Relaxed structures: Ta

Films of Ta with (111) faces were cut to different thicknesses. Each has the bulk's composition, and bare surfaces. The in-plane lattice was held at the bulk's, and all atoms relaxed.

The (111) surface of Ta (Im-3m), 3.8 Å film, relaxed in PBE (Quantum ESPRESSO):
4
Lattice="4.6952 0 0 -2.3476 4.0662 0 0 0 15.877" pbc="T T F"
Ta 0 2.711 6.728
Ta 0 0 7.946
Ta 2.348 1.355 7.931
Ta 0 2.711 9.149

The (111) surface of Ta (Im-3m), 6.7 Å film, relaxed in PBE (Quantum ESPRESSO):
7
Lattice="4.6952 0 0 -2.3476 4.0662 0 0 0 18.754" pbc="T T F"
Ta 0 2.711 6.827
Ta 2.348 1.355 7.553
Ta 0 0 8.344
Ta 0 2.711 9.377
Ta 2.348 1.355 10.41
Ta 0 0 11.201
Ta 0 2.711 11.927

The (111) surface of Ta (Im-3m), 9.6 Å film, relaxed in PBE (Quantum ESPRESSO):
10
Lattice="4.6952 0 0 -2.3476 4.0662 0 0 0 21.631" pbc="T T F"
Ta 0 2.711 6.815
Ta 2.348 1.355 7.579
Ta 0 0 8.344
Ta 0 2.711 9.423
Ta 2.348 1.355 10.381
Ta 0 0 11.25
Ta 0 2.711 12.208
Ta 2.348 1.355 13.287
Ta 0 0 14.052
Ta 0 2.711 14.816

The (111) surface of Ta (Im-3m), 12.5 Å film, relaxed in PBE (Quantum ESPRESSO):
13
Lattice="4.6952 0 0 -2.3476 4.0662 0 0 0 24.508" pbc="T T F"
Ta 0 2.711 6.833
Ta 2.348 1.355 7.569
Ta 0 0 8.344
Ta 0 2.711 9.442
Ta 2.348 1.355 10.356
Ta 0 0 11.278
Ta 0 2.711 12.254
Ta 2.348 1.355 13.23
Ta 0 0 14.152
Ta 0 2.711 15.066
Ta 2.348 1.355 16.164
Ta 0 0 16.939
Ta 0 2.711 17.675
